Relaxed structures: C20H14N2

Hydrostatic pressure was applied to C20H14N2. The atoms and the lattice relaxed at each pressure.

C20H14N2 (P-1), relaxed in r2SCAN+D3(BJ)-ATM (our DFT code):
{"group": "P-1", "cell": {"a": 5.682, "b": 8.8, "c": 13.039, "alpha": 86.56, "beta": 84.09, "gamma": 85.59}, "sites": [["C", "2i", 0.0666, 0.189, 0.09], ["C", "2i", 0.0907, 0.3181, 0.2472], ["C", "2i", 0.1066, 0.4548, 0.4026], ["C", "2i", 0.1177, 0.5975, 0.5566], ["C", "2i", 0.1332, 0.7347, 0.7122], ["C", "2i", 0.1534, 0.8636, 0.8698], ["C", "2i", 0.1862, 0.2779, 0.1475], ["C", "2i", 0.207, 0.412, 0.3073], ["C", "2i", 0.2314, 0.6913, 0.6132], ["C", "2i", 0.2512, 0.8261, 0.7728], ["C", "2i", 0.2674, 0.7941, 0.1716], ["C", "2i", 0.2695, 0.9319, 0.3314], ["C", "2i", 0.2874, 0.2138, 0.6364], ["C", "2i", 0.2903, 0.3521, 0.7959], ["C", "2i", 0.3761, 0.8267, 0.2595], ["C", "2i", 0.3766, 0.692, 0.1027], ["C", "2i", 0.3814, 0.9649, 0.4151], ["C", "2i", 0.3914, 0.1086, 0.5688], ["C", "2i", 0.3979, 0.2482, 0.7239], ["C", "2i", 0.4008, 0.3814, 0.881], ["H", "2i", 0.0962, 0.8514, 0.1592], ["H", "2i", 0.099, 0.9901, 0.3185], ["H", "2i", 0.1133, 0.2675, 0.6248], ["H", "2i", 0.1185, 0.408, 0.7833], ["H", "2i", 0.1276, 0.1278, 0.4704], ["H", "2i", 0.142, 0.1606, 0.0132], ["H", "2i", 0.2485, 0.9325, 0.9155], ["H", "2i", 0.2899, 0.6689, 0.0358], ["H", "2i", 0.3143, 0.461, 0.9355], ["H", "2i", 0.3559, 0.3185, 0.1168], ["H", "2i", 0.3673, 0.5936, 0.43], ["H", "2i", 0.3759, 0.4538, 0.2765], ["H", "2i", 0.4036, 0.7283, 0.5829], ["H", "2i", 0.4215, 0.8657, 0.7423], ["N", "2i", 0.2151, 0.5497, 0.4613], ["N", "2i", 0.2826, 0.0701, 0.4849]]}

C20H14N2 (P-1), at 1 GPa, relaxed in HSE06+D3 (VASP):
{"group": "P-1", "cell": {"a": 5.601, "b": 8.597, "c": 12.935, "alpha": 86.82, "beta": 83.72, "gamma": 85.66}, "sites": [["C", "2i", 0.0646, 0.1846, 0.0859], ["C", "2i", 0.0896, 0.3157, 0.2446], ["C", "2i", 0.1076, 0.4542, 0.4016], ["C", "2i", 0.1208, 0.5984, 0.5572], ["C", "2i", 0.1371, 0.7373, 0.7145], ["C", "2i", 0.1595, 0.8682, 0.8733], ["C", "2i", 0.1862, 0.2747, 0.1438], ["C", "2i", 0.2083, 0.4108, 0.3053], ["C", "2i", 0.2368, 0.6925, 0.6145], ["C", "2i", 0.2578, 0.8299, 0.7755], ["C", "2i", 0.2655, 0.7936, 0.1685], ["C", "2i", 0.2667, 0.932, 0.3307], ["C", "2i", 0.2841, 0.2154, 0.6397], ["C", "2i", 0.2864, 0.3549, 0.8011], ["C", "2i", 0.3753, 0.826, 0.257], ["C", "2i", 0.3759, 0.69, 0.0985], ["C", "2i", 0.3794, 0.9648, 0.4148], ["C", "2i", 0.3895, 0.1096, 0.5705], ["C", "2i", 0.3963, 0.2498, 0.7276], ["C", "2i", 0.3981, 0.3848, 0.8862], ["H", "2i", 0.0918, 0.852, 0.1568], ["H", "2i", 0.0932, 0.9909, 0.3188], ["H", "2i", 0.1072, 0.2697, 0.6293], ["H", "2i", 0.1118, 0.4116, 0.7895], ["H", "2i", 0.1214, 0.1293, 0.4727], ["H", "2i", 0.1414, 0.1559, 0.0083], ["H", "2i", 0.2572, 0.9379, 0.9193], ["H", "2i", 0.2872, 0.6666, 0.0314], ["H", "2i", 0.3097, 0.4657, 0.9418], ["H", "2i", 0.359, 0.3153, 0.1129], ["H", "2i", 0.3742, 0.5935, 0.4294], ["H", "2i", 0.3803, 0.4526, 0.2741], ["H", "2i", 0.4125, 0.7292, 0.5841], ["H", "2i", 0.431, 0.8698, 0.7447], ["N", "2i", 0.2191, 0.5496, 0.461], ["N", "2i", 0.2789, 0.0709, 0.4862]]}

C20H14N2 (P-1), at 1 GPa, relaxed in rVV10 (our DFT code):
{"group": "P-1", "cell": {"a": 5.579, "b": 8.493, "c": 12.979, "alpha": 86.4, "beta": 83.7, "gamma": 85.83}, "sites": [["C", "2i", 0.0655, 0.1832, 0.0835], ["C", "2i", 0.0921, 0.3142, 0.2433], ["C", "2i", 0.11, 0.4533, 0.4013], ["C", "2i", 0.1223, 0.5995, 0.5579], ["C", "2i", 0.1392, 0.7396, 0.7159], ["C", "2i", 0.1616, 0.8708, 0.8759], ["C", "2i", 0.1896, 0.2737, 0.1421], ["C", "2i", 0.2128, 0.4098, 0.3045], ["C", "2i", 0.2404, 0.6949, 0.6157], ["C", "2i", 0.2615, 0.8328, 0.7775], ["C", "2i", 0.2632, 0.9307, 0.33], ["C", "2i", 0.2641, 0.7931, 0.1663], ["C", "2i", 0.2806, 0.2177, 0.6408], ["C", "2i", 0.2815, 0.3569, 0.8033], ["C", "2i", 0.3739, 0.8246, 0.2556], ["C", "2i", 0.3773, 0.6892, 0.0954], ["C", "2i", 0.3777, 0.9639, 0.4145], ["C", "2i", 0.3879, 0.1105, 0.5711], ["C", "2i", 0.3935, 0.2519, 0.7291], ["C", "2i", 0.3941, 0.3861, 0.8894], ["H", "2i", 0.0873, 0.9897, 0.3185], ["H", "2i", 0.0886, 0.8523, 0.1545], ["H", "2i", 0.101, 0.2717, 0.6306], ["H", "2i", 0.1042, 0.4133, 0.7921], ["H", "2i", 0.1146, 0.1301, 0.4731], ["H", "2i", 0.1426, 0.1554, 0.0054], ["H", "2i", 0.261, 0.9403, 0.9226], ["H", "2i", 0.2889, 0.667, 0.0275], ["H", "2i", 0.3036, 0.4662, 0.9458], ["H", "2i", 0.3645, 0.3155, 0.1112], ["H", "2i", 0.3819, 0.5946, 0.4299], ["H", "2i", 0.3874, 0.4521, 0.2735], ["H", "2i", 0.4191, 0.7313, 0.5858], ["H", "2i", 0.4377, 0.8727, 0.7472], ["N", "2i", 0.2239, 0.5494, 0.4615], ["N", "2i", 0.2747, 0.0706, 0.4868]]}

C20H14N2 (P-1), at 1 GPa, relaxed in r2SCAN+D3(BJ) (our DFT code):
{"group": "P-1", "cell": {"a": 5.59, "b": 8.458, "c": 12.859, "alpha": 85.6, "beta": 83.59, "gamma": 85.55}, "sites": [["C", "2i", 0.0634, 0.184, 0.0852], ["C", "2i", 0.0902, 0.3149, 0.2443], ["C", "2i", 0.1088, 0.4532, 0.4015], ["C", "2i", 0.1227, 0.5977, 0.5573], ["C", "2i", 0.1403, 0.7368, 0.7145], ["C", "2i", 0.1632, 0.8677, 0.8737], ["C", "2i", 0.1873, 0.2736, 0.1432], ["C", "2i", 0.2108, 0.4092, 0.305], ["C", "2i", 0.2409, 0.6916, 0.6145], ["C", "2i", 0.2611, 0.7929, 0.1689], ["C", "2i", 0.2627, 0.931, 0.3314], ["C", "2i", 0.2628, 0.8286, 0.7756], ["C", "2i", 0.2817, 0.2155, 0.6406], ["C", "2i", 0.285, 0.3549, 0.802], ["C", "2i", 0.3725, 0.8255, 0.2571], ["C", "2i", 0.3727, 0.6891, 0.0984], ["C", "2i", 0.3777, 0.9642, 0.4152], ["C", "2i", 0.3883, 0.1092, 0.571], ["C", "2i", 0.3955, 0.2501, 0.7282], ["C", "2i", 0.3987, 0.385, 0.8871], ["H", "2i", 0.0855, 0.851, 0.1578], ["H", "2i", 0.0873, 0.9895, 0.3201], ["H", "2i", 0.1028, 0.269, 0.6307], ["H", "2i", 0.1083, 0.4107, 0.7911], ["H", "2i", 0.1163, 0.1286, 0.4739], ["H", "2i", 0.1405, 0.155, 0.0075], ["H", "2i", 0.2623, 0.9366, 0.9197], ["H", "2i", 0.2826, 0.6656, 0.0316], ["H", "2i", 0.3097, 0.4653, 0.9431], ["H", "2i", 0.362, 0.3135, 0.112], ["H", "2i", 0.3794, 0.5919, 0.4291], ["H", "2i", 0.3848, 0.4502, 0.2737], ["H", "2i", 0.4185, 0.727, 0.5842], ["H", "2i", 0.4384, 0.8668, 0.7448], ["N", "2i", 0.2226, 0.5477, 0.4611], ["N", "2i", 0.2755, 0.0697, 0.4873]]}

C20H14N2 (P-1), at 1 GPa, relaxed in r2SCAN+D3(BJ)-ATM (our DFT code):
{"group": "P-1", "cell": {"a": 5.596, "b": 8.492, "c": 12.9, "alpha": 85.87, "beta": 83.54, "gamma": 85.59}, "sites": [["C", "2i", 0.0637, 0.1853, 0.0856], ["C", "2i", 0.0906, 0.3155, 0.2445], ["C", "2i", 0.1088, 0.4534, 0.4016], ["C", "2i", 0.1221, 0.5978, 0.5572], ["C", "2i", 0.1395, 0.7364, 0.7144], ["C", "2i", 0.1622, 0.8668, 0.8734], ["C", "2i", 0.1873, 0.2747, 0.1435], ["C", "2i", 0.2108, 0.4097, 0.3051], ["C", "2i", 0.2398, 0.6917, 0.6144], ["C", "2i", 0.2615, 0.8282, 0.7754], ["C", "2i", 0.2634, 0.7936, 0.169], ["C", "2i", 0.2642, 0.9315, 0.3313], ["C", "2i", 0.2817, 0.2153, 0.6404], ["C", "2i", 0.2842, 0.3546, 0.8016], ["C", "2i", 0.374, 0.826, 0.2572], ["C", "2i", 0.3749, 0.6898, 0.0986], ["C", "2i", 0.3785, 0.9644, 0.4152], ["C", "2i", 0.3884, 0.1092, 0.5709], ["C", "2i", 0.3947, 0.2497, 0.728], ["C", "2i", 0.3974, 0.3847, 0.8866], ["H", "2i", 0.0886, 0.8519, 0.1576], ["H", "2i", 0.0895, 0.9901, 0.3199], ["H", "2i", 0.1034, 0.2691, 0.6304], ["H", "2i", 0.1082, 0.4106, 0.7905], ["H", "2i", 0.1176, 0.1288, 0.4737], ["H", "2i", 0.1404, 0.1568, 0.0078], ["H", "2i", 0.2611, 0.9356, 0.9195], ["H", "2i", 0.2857, 0.6666, 0.0318], ["H", "2i", 0.3085, 0.4651, 0.9424], ["H", "2i", 0.3615, 0.3149, 0.1124], ["H", "2i", 0.3783, 0.5924, 0.4291], ["H", "2i", 0.3843, 0.451, 0.2739], ["H", "2i", 0.4169, 0.7274, 0.584], ["H", "2i", 0.4366, 0.8667, 0.7446], ["N", "2i", 0.2219, 0.5482, 0.461], ["N", "2i", 0.2763, 0.0699, 0.4871]]}

C20H14N2 (P-1), at 2 GPa, relaxed in HSE06+D3 (VASP):
{"group": "P-1", "cell": {"a": 5.531, "b": 8.396, "c": 12.85, "alpha": 86.24, "beta": 83.44, "gamma": 85.62}, "sites": [["C", "2i", 0.0629, 0.1828, 0.0835], ["C", "2i", 0.0894, 0.3145, 0.2431], ["C", "2i", 0.1089, 0.4538, 0.4008], ["C", "2i", 0.1236, 0.5987, 0.5575], ["C", "2i", 0.1415, 0.7382, 0.7157], ["C", "2i", 0.165, 0.8703, 0.8752], ["C", "2i", 0.1871, 0.2733, 0.1416], ["C", "2i", 0.2108, 0.4101, 0.3039], ["C", "2i", 0.2423, 0.6932, 0.615], ["C", "2i", 0.2636, 0.9323, 0.3303], ["C", "2i", 0.2642, 0.7942, 0.1665], ["C", "2i", 0.2646, 0.8313, 0.7769], ["C", "2i", 0.2798, 0.2167, 0.6416], ["C", "2i", 0.2808, 0.3566, 0.8041], ["C", "2i", 0.3748, 0.8259, 0.2555], ["C", "2i", 0.3765, 0.6892, 0.0958], ["C", "2i", 0.3776, 0.9647, 0.4147], ["C", "2i", 0.3873, 0.1101, 0.5714], ["C", "2i", 0.3928, 0.2504, 0.73], ["C", "2i", 0.3941, 0.3867, 0.8894], ["H", "2i", 0.0873, 0.9919, 0.3191], ["H", "2i", 0.088, 0.8537, 0.1551], ["H", "2i", 0.0999, 0.2714, 0.6319], ["H", "2i", 0.1034, 0.4138, 0.7931], ["H", "2i", 0.1143, 0.1306, 0.4742], ["H", "2i", 0.1405, 0.1539, 0.0053], ["H", "2i", 0.2652, 0.9403, 0.9213], ["H", "2i", 0.2862, 0.6659, 0.0287], ["H", "2i", 0.3041, 0.4684, 0.9455], ["H", "2i", 0.3629, 0.314, 0.1103], ["H", "2i", 0.3815, 0.5937, 0.4288], ["H", "2i", 0.3857, 0.4523, 0.2723], ["H", "2i", 0.4211, 0.7295, 0.5844], ["H", "2i", 0.4409, 0.871, 0.7458], ["N", "2i", 0.2233, 0.5493, 0.4606], ["N", "2i", 0.2747, 0.0712, 0.4873]]}

C20H14N2 (P-1), at 2 GPa, relaxed in r2SCAN+D3(BJ) (our DFT code):
{"group": "P-1", "cell": {"a": 5.523, "b": 8.293, "c": 12.772, "alpha": 85.12, "beta": 83.3, "gamma": 85.46}, "sites": [["C", "2i", 0.0622, 0.1822, 0.0828], ["C", "2i", 0.0904, 0.3138, 0.2426], ["C", "2i", 0.1104, 0.4525, 0.4009], ["C", "2i", 0.1251, 0.5979, 0.5574], ["C", "2i", 0.144, 0.7377, 0.7157], ["C", "2i", 0.168, 0.8696, 0.8756], ["C", "2i", 0.1884, 0.2722, 0.1408], ["C", "2i", 0.2137, 0.4083, 0.3035], ["C", "2i", 0.2458, 0.692, 0.615], ["C", "2i", 0.2581, 0.7933, 0.1673], ["C", "2i", 0.2589, 0.9313, 0.3312], ["C", "2i", 0.2687, 0.8299, 0.7768], ["C", "2i", 0.2781, 0.2169, 0.6424], ["C", "2i", 0.2814, 0.3568, 0.8048], ["C", "2i", 0.3709, 0.8256, 0.2558], ["C", "2i", 0.3709, 0.688, 0.0963], ["C", "2i", 0.3756, 0.9641, 0.4152], ["C", "2i", 0.3865, 0.1099, 0.5719], ["C", "2i", 0.3936, 0.251, 0.7302], ["C", "2i", 0.3974, 0.3874, 0.8897], ["H", "2i", 0.08, 0.8522, 0.1566], ["H", "2i", 0.0809, 0.9905, 0.3204], ["H", "2i", 0.0964, 0.271, 0.6332], ["H", "2i", 0.1021, 0.4131, 0.7943], ["H", "2i", 0.1095, 0.1299, 0.4754], ["H", "2i", 0.1401, 0.1531, 0.0044], ["H", "2i", 0.2696, 0.9385, 0.9216], ["H", "2i", 0.2789, 0.6643, 0.0296], ["H", "2i", 0.307, 0.4688, 0.9461], ["H", "2i", 0.3658, 0.3122, 0.1092], ["H", "2i", 0.3863, 0.5917, 0.4283], ["H", "2i", 0.3903, 0.4495, 0.2718], ["H", "2i", 0.4265, 0.727, 0.5844], ["H", "2i", 0.4472, 0.8678, 0.7457], ["N", "2i", 0.2267, 0.5472, 0.4607], ["N", "2i", 0.2714, 0.07, 0.4884]]}

C20H14N2 (P-1), at 2 GPa, relaxed in r2SCAN+D3(BJ)-ATM (our DFT code):
{"group": "P-1", "cell": {"a": 5.536, "b": 8.311, "c": 12.805, "alpha": 85.29, "beta": 83.27, "gamma": 85.55}, "sites": [["C", "2i", 0.0625, 0.1833, 0.0831], ["C", "2i", 0.0907, 0.3142, 0.2429], ["C", "2i", 0.1103, 0.4527, 0.401], ["C", "2i", 0.1246, 0.598, 0.5574], ["C", "2i", 0.1431, 0.7374, 0.7156], ["C", "2i", 0.167, 0.8688, 0.8753], ["C", "2i", 0.1886, 0.273, 0.1412], ["C", "2i", 0.2135, 0.4086, 0.3039], ["C", "2i", 0.2448, 0.692, 0.615], ["C", "2i", 0.2604, 0.7935, 0.1674], ["C", "2i", 0.2604, 0.9312, 0.3312], ["C", "2i", 0.2675, 0.8294, 0.7767], ["C", "2i", 0.2782, 0.2164, 0.6423], ["C", "2i", 0.2806, 0.3561, 0.8046], ["C", "2i", 0.3722, 0.8256, 0.256], ["C", "2i", 0.3734, 0.6886, 0.0964], ["C", "2i", 0.3764, 0.9641, 0.4153], ["C", "2i", 0.3866, 0.1097, 0.5718], ["C", "2i", 0.3929, 0.2506, 0.7301], ["C", "2i", 0.3957, 0.3866, 0.8895], ["H", "2i", 0.083, 0.9903, 0.3205], ["H", "2i", 0.083, 0.8525, 0.1566], ["H", "2i", 0.0972, 0.2703, 0.633], ["H", "2i", 0.1018, 0.4121, 0.794], ["H", "2i", 0.111, 0.1295, 0.4753], ["H", "2i", 0.1401, 0.1546, 0.0048], ["H", "2i", 0.2682, 0.9376, 0.9215], ["H", "2i", 0.2824, 0.6652, 0.0296], ["H", "2i", 0.3052, 0.4677, 0.9459], ["H", "2i", 0.3655, 0.3132, 0.1098], ["H", "2i", 0.3851, 0.5921, 0.4285], ["H", "2i", 0.3897, 0.45, 0.2723], ["H", "2i", 0.4251, 0.7272, 0.5845], ["H", "2i", 0.4456, 0.8674, 0.7457], ["N", "2i", 0.2261, 0.5474, 0.4608], ["N", "2i", 0.2723, 0.0698, 0.4883]]}

C20H14N2 (P-1), at 3 GPa, relaxed in HSE06+D3 (VASP):
{"group": "P-1", "cell": {"a": 5.473, "b": 8.262, "c": 12.763, "alpha": 85.6, "beta": 83.38, "gamma": 85.64}, "sites": [["C", "2i", 0.0645, 0.1815, 0.0818], ["C", "2i", 0.0914, 0.3138, 0.242], ["C", "2i", 0.1109, 0.4534, 0.4006], ["C", "2i", 0.1251, 0.5989, 0.5578], ["C", "2i", 0.1428, 0.739, 0.7167], ["C", "2i", 0.1665, 0.8718, 0.8768], ["C", "2i", 0.1903, 0.2726, 0.1401], ["C", "2i", 0.2143, 0.4098, 0.3032], ["C", "2i", 0.2453, 0.694, 0.6156], ["C", "2i", 0.2611, 0.9321, 0.3297], ["C", "2i", 0.2629, 0.7938, 0.165], ["C", "2i", 0.2675, 0.8326, 0.7781], ["C", "2i", 0.2762, 0.2175, 0.6422], ["C", "2i", 0.2765, 0.3577, 0.8054], ["C", "2i", 0.3745, 0.8257, 0.2544], ["C", "2i", 0.3762, 0.9644, 0.4146], ["C", "2i", 0.377, 0.6882, 0.0942], ["C", "2i", 0.3855, 0.1105, 0.5717], ["C", "2i", 0.3905, 0.2513, 0.7309], ["C", "2i", 0.3911, 0.3883, 0.8908], ["H", "2i", 0.0825, 0.9918, 0.3184], ["H", "2i", 0.0845, 0.8537, 0.1535], ["H", "2i", 0.094, 0.2723, 0.6326], ["H", "2i", 0.0966, 0.4148, 0.7943], ["H", "2i", 0.1089, 0.1311, 0.4742], ["H", "2i", 0.1435, 0.1527, 0.0033], ["H", "2i", 0.2684, 0.9419, 0.923], ["H", "2i", 0.2854, 0.6647, 0.027], ["H", "2i", 0.2992, 0.4705, 0.9469], ["H", "2i", 0.3685, 0.3137, 0.1087], ["H", "2i", 0.3871, 0.5943, 0.4287], ["H", "2i", 0.3916, 0.4524, 0.2715], ["H", "2i", 0.4267, 0.7302, 0.5852], ["H", "2i", 0.4464, 0.8723, 0.7469], ["N", "2i", 0.2268, 0.5492, 0.4607], ["N", "2i", 0.2713, 0.0711, 0.4874]]}

C20H14N2 (P-1), at 3 GPa, relaxed in rVV10 (our DFT code):
{"group": "P-1", "cell": {"a": 5.479, "b": 8.225, "c": 12.79, "alpha": 85.05, "beta": 83.28, "gamma": 85.72}, "sites": [["C", "2i", 0.0652, 0.1802, 0.0801], ["C", "2i", 0.0931, 0.3127, 0.2409], ["C", "2i", 0.1126, 0.4525, 0.4003], ["C", "2i", 0.1264, 0.5993, 0.5581], ["C", "2i", 0.1445, 0.7404, 0.7175], ["C", "2i", 0.168, 0.8734, 0.8783], ["C", "2i", 0.1929, 0.2714, 0.1387], ["C", "2i", 0.2172, 0.4085, 0.3025], ["C", "2i", 0.2479, 0.6947, 0.6163], ["C", "2i", 0.2581, 0.9307, 0.3294], ["C", "2i", 0.261, 0.7929, 0.1638], ["C", "2i", 0.2707, 0.8336, 0.7792], ["C", "2i", 0.2737, 0.2184, 0.6432], ["C", "2i", 0.2739, 0.3585, 0.8068], ["C", "2i", 0.3729, 0.8248, 0.2535], ["C", "2i", 0.3749, 0.9633, 0.4144], ["C", "2i", 0.3766, 0.6869, 0.0926], ["C", "2i", 0.3843, 0.1108, 0.5723], ["C", "2i", 0.3891, 0.2523, 0.7319], ["C", "2i", 0.3896, 0.3897, 0.8925], ["H", "2i", 0.0778, 0.9902, 0.3184], ["H", "2i", 0.0814, 0.8528, 0.1522], ["H", "2i", 0.0897, 0.2725, 0.6337], ["H", "2i", 0.0921, 0.4147, 0.7961], ["H", "2i", 0.1037, 0.1304, 0.4749], ["H", "2i", 0.1447, 0.1514, 0.0013], ["H", "2i", 0.2711, 0.9432, 0.9248], ["H", "2i", 0.2849, 0.6635, 0.025], ["H", "2i", 0.2965, 0.4713, 0.9491], ["H", "2i", 0.3726, 0.3127, 0.1071], ["H", "2i", 0.3938, 0.5935, 0.4287], ["H", "2i", 0.3964, 0.4508, 0.2707], ["H", "2i", 0.4316, 0.7301, 0.586], ["H", "2i", 0.4519, 0.8722, 0.7483], ["N", "2i", 0.2308, 0.5482, 0.4609], ["N", "2i", 0.2682, 0.0701, 0.4881]]}

C20H14N2 (P-1), at 3 GPa, relaxed in r2SCAN+D3(BJ) (our DFT code):
{"group": "P-1", "cell": {"a": 5.473, "b": 8.166, "c": 12.7, "alpha": 84.61, "beta": 83.19, "gamma": 85.55}, "sites": [["C", "2i", 0.0623, 0.1809, 0.0812], ["C", "2i", 0.0915, 0.3128, 0.2417], ["C", "2i", 0.1116, 0.4523, 0.4005], ["C", "2i", 0.1265, 0.5985, 0.5576], ["C", "2i", 0.1458, 0.7387, 0.7165], ["C", "2i", 0.1706, 0.8713, 0.8768], ["C", "2i", 0.1903, 0.2714, 0.1394], ["C", "2i", 0.2161, 0.4077, 0.3029], ["C", "2i", 0.249, 0.6927, 0.6156], ["C", "2i", 0.2578, 0.9307, 0.3305], ["C", "2i", 0.2597, 0.793, 0.1654], ["C", "2i", 0.2722, 0.8311, 0.7778], ["C", "2i", 0.2744, 0.2174, 0.6431], ["C", "2i", 0.2757, 0.3578, 0.806], ["C", "2i", 0.3719, 0.825, 0.2547], ["C", "2i", 0.3745, 0.687, 0.0943], ["C", "2i", 0.3749, 0.9637, 0.4149], ["C", "2i", 0.3847, 0.1101, 0.5722], ["C", "2i", 0.3902, 0.2516, 0.7313], ["C", "2i", 0.3917, 0.389, 0.8913], ["H", "2i", 0.078, 0.9901, 0.3197], ["H", "2i", 0.0802, 0.8525, 0.1543], ["H", "2i", 0.091, 0.2713, 0.6339], ["H", "2i", 0.0945, 0.4138, 0.7954], ["H", "2i", 0.1051, 0.13, 0.4755], ["H", "2i", 0.141, 0.1519, 0.0025], ["H", "2i", 0.2739, 0.9404, 0.923], ["H", "2i", 0.2824, 0.6634, 0.0272], ["H", "2i", 0.2993, 0.4705, 0.9478], ["H", "2i", 0.3696, 0.3117, 0.1076], ["H", "2i", 0.3915, 0.592, 0.4281], ["H", "2i", 0.3949, 0.4492, 0.271], ["H", "2i", 0.432, 0.7273, 0.5851], ["H", "2i", 0.4529, 0.8687, 0.7466], ["N", "2i", 0.2299, 0.547, 0.4607], ["N", "2i", 0.2686, 0.0696, 0.4886]]}

C20H14N2 (P-1), at 3 GPa, relaxed in r2SCAN+D3(BJ)-ATM (our DFT code):
{"group": "P-1", "cell": {"a": 5.486, "b": 8.188, "c": 12.724, "alpha": 84.78, "beta": 83.21, "gamma": 85.54}, "sites": [["C", "2i", 0.0624, 0.1816, 0.0815], ["C", "2i", 0.0911, 0.313, 0.2421], ["C", "2i", 0.1113, 0.4521, 0.4007], ["C", "2i", 0.1266, 0.5982, 0.5577], ["C", "2i", 0.1453, 0.7386, 0.7162], ["C", "2i", 0.1697, 0.8707, 0.8767], ["C", "2i", 0.1898, 0.2719, 0.1398], ["C", "2i", 0.2156, 0.408, 0.303], ["C", "2i", 0.2482, 0.6928, 0.6153], ["C", "2i", 0.2587, 0.9311, 0.3305], ["C", "2i", 0.2605, 0.7932, 0.1656], ["C", "2i", 0.2711, 0.8311, 0.7777], ["C", "2i", 0.2753, 0.2173, 0.6428], ["C", "2i", 0.2761, 0.3576, 0.8057], ["C", "2i", 0.3723, 0.8253, 0.2547], ["C", "2i", 0.375, 0.9638, 0.4151], ["C", "2i", 0.3754, 0.6874, 0.0946], ["C", "2i", 0.3851, 0.1099, 0.5722], ["C", "2i", 0.3906, 0.2515, 0.731], ["C", "2i", 0.3915, 0.3886, 0.891], ["H", "2i", 0.0794, 0.9906, 0.3197], ["H", "2i", 0.0816, 0.8528, 0.1544], ["H", "2i", 0.0923, 0.2713, 0.6337], ["H", "2i", 0.0953, 0.4137, 0.7951], ["H", "2i", 0.1062, 0.13, 0.4754], ["H", "2i", 0.1407, 0.1528, 0.0028], ["H", "2i", 0.2725, 0.9398, 0.9228], ["H", "2i", 0.2838, 0.664, 0.0274], ["H", "2i", 0.2993, 0.4702, 0.9475], ["H", "2i", 0.3685, 0.3124, 0.108], ["H", "2i", 0.39, 0.5921, 0.4284], ["H", "2i", 0.3938, 0.4497, 0.2713], ["H", "2i", 0.4307, 0.7277, 0.5849], ["H", "2i", 0.4513, 0.8689, 0.7465], ["N", "2i", 0.2289, 0.547, 0.4608], ["N", "2i", 0.2693, 0.0698, 0.4885]]}
